Relaxed structures: Ta4Mo3

Biaxial strain was applied to Ta4Mo3 in the (001) plane. Positive strain is tensile. Indices refer to the conventional cell of the ordered crystal (C2/m). On the cubic axes of the simpler crystal in which Mo and Ta aren't told apart, (001) is of the type {310}. The atoms and the rest of the lattice relaxed, so that the only stress is the imposed one.

Ta4Mo3 (C2/m), relaxed in PBEsol (VASP):
{"group": "C2/m", "cell": {"a": 10.241, "b": 3.202, "c": 7.126, "beta": 97.69}, "sites": [["Mo", "2a", 0, 0, 0], ["Mo", "4i", 0.1469, 0, 0.4333], ["Ta", "4i", 0.0685, 0.5, 0.712], ["Ta", "4i", 0.2063, 0.5, 0.1438]]}

Ta4Mo3 (C2/m), relaxed in SOGGA11 (VASP):
{"group": "C2/m", "cell": {"a": 10.404, "b": 3.234, "c": 7.168, "beta": 97.35}, "sites": [["Mo", "2a", 0, 0, 0], ["Mo", "4i", 0.1477, 0, 0.4344], ["Ta", "4i", 0.0685, 0.5, 0.7114], ["Ta", "4i", 0.2037, 0.5, 0.1444]]}

Ta4Mo3 (C2/m), -1% biaxial strain in the (001) plane, relaxed in r2SCAN (VASP):
{"group": "C2/m", "cell": {"a": 10.234, "b": 3.193, "c": 7.242, "beta": 97.81}, "sites": [["Mo", "2a", 0, 0, 0], ["Mo", "4i", 0.1475, 0, 0.4339], ["Ta", "4i", 0.068, 0.5, 0.7119], ["Ta", "4i", 0.2058, 0.5, 0.1434]]}

Ta4Mo3 (C2/m), -1% biaxial strain in the (001) plane, relaxed in PBEsol (VASP):
{"group": "C2/m", "cell": {"a": 10.139, "b": 3.17, "c": 7.196, "beta": 97.84}, "sites": [["Mo", "2a", 0, 0, 0], ["Mo", "4i", 0.1469, 0, 0.4333], ["Ta", "4i", 0.0683, 0.5, 0.7119], ["Ta", "4i", 0.2069, 0.5, 0.1437]]}

Ta4Mo3 (C2/m), -1% biaxial strain in the (001) plane, relaxed in SOGGA11 (VASP):
{"group": "C2/m", "cell": {"a": 10.3, "b": 3.202, "c": 7.236, "beta": 97.59}, "sites": [["Mo", "2a", 0, 0, 0], ["Mo", "4i", 0.1477, 0, 0.4344], ["Ta", "4i", 0.0682, 0.5, 0.7112], ["Ta", "4i", 0.2043, 0.5, 0.1442]]}

Ta4Mo3 (C2/m), -0.5% biaxial strain in the (001) plane, relaxed in r2SCAN (VASP):
{"group": "C2/m", "cell": {"a": 10.286, "b": 3.209, "c": 7.203, "beta": 97.7}, "sites": [["Mo", "2a", 0, 0, 0], ["Mo", "4i", 0.1475, 0, 0.4339], ["Ta", "4i", 0.0682, 0.5, 0.7119], ["Ta", "4i", 0.2055, 0.5, 0.1435]]}

Ta4Mo3 (C2/m), -0.5% biaxial strain in the (001) plane, relaxed in PBEsol (VASP):
{"group": "C2/m", "cell": {"a": 10.19, "b": 3.186, "c": 7.159, "beta": 97.75}, "sites": [["Mo", "2a", 0, 0, 0], ["Mo", "4i", 0.1469, 0, 0.4333], ["Ta", "4i", 0.0684, 0.5, 0.712], ["Ta", "4i", 0.2066, 0.5, 0.1438]]}

Ta4Mo3 (C2/m), -0.5% biaxial strain in the (001) plane, relaxed in SOGGA11 (VASP):
{"group": "C2/m", "cell": {"a": 10.352, "b": 3.218, "c": 7.201, "beta": 97.45}, "sites": [["Mo", "2a", 0, 0, 0], ["Mo", "4i", 0.1477, 0, 0.4344], ["Ta", "4i", 0.0684, 0.5, 0.7113], ["Ta", "4i", 0.204, 0.5, 0.1443]]}

Ta4Mo3 (C2/m), +0.5% biaxial strain in the (001) plane, relaxed in r2SCAN (VASP):
{"group": "C2/m", "cell": {"a": 10.389, "b": 3.241, "c": 7.134, "beta": 97.51}, "sites": [["Mo", "2a", 0, 0, 0], ["Mo", "4i", 0.1474, 0, 0.4339], ["Ta", "4i", 0.0684, 0.5, 0.7121], ["Ta", "4i", 0.205, 0.5, 0.1437]]}

Ta4Mo3 (C2/m), +0.5% biaxial strain in the (001) plane, relaxed in PBEsol (VASP):
{"group": "C2/m", "cell": {"a": 10.292, "b": 3.218, "c": 7.095, "beta": 97.65}, "sites": [["Mo", "2a", 0, 0, 0], ["Mo", "4i", 0.147, 0, 0.4334], ["Ta", "4i", 0.0685, 0.5, 0.7121], ["Ta", "4i", 0.2061, 0.5, 0.1438]]}

Ta4Mo3 (C2/m), +0.5% biaxial strain in the (001) plane, relaxed in SOGGA11 (VASP):
{"group": "C2/m", "cell": {"a": 10.456, "b": 3.25, "c": 7.137, "beta": 97.25}, "sites": [["Mo", "2a", 0, 0, 0], ["Mo", "4i", 0.1476, 0, 0.4344], ["Ta", "4i", 0.0687, 0.5, 0.7115], ["Ta", "4i", 0.2035, 0.5, 0.1446]]}

Ta4Mo3 (C2/m), +1% biaxial strain in the (001) plane, relaxed in r2SCAN (VASP):
{"group": "C2/m", "cell": {"a": 10.441, "b": 3.257, "c": 7.103, "beta": 97.46}, "sites": [["Mo", "2a", 0, 0, 0], ["Mo", "4i", 0.1474, 0, 0.4339], ["Ta", "4i", 0.0684, 0.5, 0.7122], ["Ta", "4i", 0.2048, 0.5, 0.1438]]}

Ta4Mo3 (C2/m), +1% biaxial strain in the (001) plane, relaxed in PBEsol (VASP):
{"group": "C2/m", "cell": {"a": 10.344, "b": 3.234, "c": 7.065, "beta": 97.62}, "sites": [["Mo", "2a", 0, 0, 0], ["Mo", "4i", 0.147, 0, 0.4334], ["Ta", "4i", 0.0686, 0.5, 0.7122], ["Ta", "4i", 0.2059, 0.5, 0.1439]]}

Ta4Mo3 (C2/m), +1% biaxial strain in the (001) plane, relaxed in SOGGA11 (VASP):
{"group": "C2/m", "cell": {"a": 10.508, "b": 3.266, "c": 7.106, "beta": 97.16}, "sites": [["Mo", "2a", 0, 0, 0], ["Mo", "4i", 0.1476, 0, 0.4344], ["Ta", "4i", 0.0688, 0.5, 0.7117], ["Ta", "4i", 0.2032, 0.5, 0.1448]]}

Ta4Mo3 (C2/m), +1% biaxial strain in the (001) plane, other dimensions held, relaxed in r2SCAN (VASP):
{"group": "C2/m", "cell": {"a": 10.441, "b": 3.257, "c": 7.168, "beta": 97.66}, "sites": [["Mo", "2a", 0, 0, 0], ["Mo", "4i", 0.1476, 0, 0.434], ["Ta", "4i", 0.0683, 0.5, 0.7121], ["Ta", "4i", 0.2048, 0.5, 0.1437]]}

Ta4Mo3 (C2/m), +1% biaxial strain in the (001) plane, other dimensions held, relaxed in PBEsol (VASP):
{"group": "C2/m", "cell": {"a": 10.344, "b": 3.234, "c": 7.127, "beta": 97.76}, "sites": [["Mo", "2a", 0, 0, 0], ["Mo", "4i", 0.1471, 0, 0.4335], ["Ta", "4i", 0.0684, 0.5, 0.7121], ["Ta", "4i", 0.2059, 0.5, 0.1438]]}

Ta4Mo3 (C2/m), +1% biaxial strain in the (001) plane, other dimensions held, relaxed in SOGGA11 (VASP):
{"group": "C2/m", "cell": {"a": 10.508, "b": 3.266, "c": 7.17, "beta": 97.42}, "sites": [["Mo", "2a", 0, 0, 0], ["Mo", "4i", 0.1477, 0, 0.4345], ["Ta", "4i", 0.0686, 0.5, 0.7114], ["Ta", "4i", 0.2031, 0.5, 0.1446]]}
